Triclinic Cd3HgZnTe5 from first principles

Cd3HgZnTe5 was modelled from Cd4ZnTe5 (Cm; itself made from CdTe by substitution) by replacing 25% of the Cd by Hg in an ordered pattern.

Structure relaxed by PBEsol in the program VASP. Also run on that structure: the hybrid B3LYP (VASP). Relaxed separately: the machine-learned potential PET-OMAD-S.

Computing times, on virtual CPUs of a shared server
Method | k-points | One run
PBEsol (VASP) | 3×3×2 | 5 min on 4 CPUs
mBJ (VASP) | 3×3×2 | 4.2 min on 8 CPUs
B3LYP (VASP) | 2×2×1 | 6.2 min on 8 CPUs
PET-OMAD-S | n/a | under 1 s on 1 CPU
One run is the wall time to compute the 20-atom cell from scratch, at fixed geometry with those k-points, plus any analysis of its bands, orbitals and charges, which differs between methods.

Spin-orbit coupling is left out of the properties listed below, though the crystal holds Hg and Te.

Method | Band gap (eV) | Formation energy (eV/atom) | Volume per atom (Å³) | Bulk modulus (GPa)
PBEsol | 0.39 | −0.328 | 32.92 | n/a
B3LYP | 1.57 | n/a | n/a | n/a
PET-OMAD-S | n/a | −0.329 | 32.96 | 42

In PBEsol the gap is direct in this ordered cell; the valence edge is mainly Te p; the conduction edge is mainly Te s and Cd s.

At 0 K, PET-OMAD-S finds no imaginary vibration in a supercell of 40 atoms.

The crystal is triclinic (P1). Its primitive cell in POSCAR format:
Cd3HgZnTe5
1.0
7.8482 -0.0031 -0.0001
2.6152 -8.6681 -0.0023
-2.6292 1.5703 -9.6781
Zn Hg Cd Te
2 2 6 10
Direct
0.2015 0.7989 0.4002
0.2014 0.3002 0.4
0.0041 0.0017 0.0114
0.8044 0.6977 0.5963
0.0021 0.5022 0.0101
0.8047 0.198 0.5973
0.5947 0.402 0.2026
0.5951 0.9021 0.2026
0.3958 0.099 0.791
0.3963 0.5985 0.7913
0.247 0.505 0.2671
0.2482 0.005 0.2687
0.0489 0.2019 0.8535
0.0493 0.7008 0.8535
0.868 0.3932 0.4451
0.8681 0.8952 0.4454
0.6422 0.6014 0.0473
0.6416 0.1015 0.0469
0.4429 0.798 0.6351
0.4436 0.2978 0.6346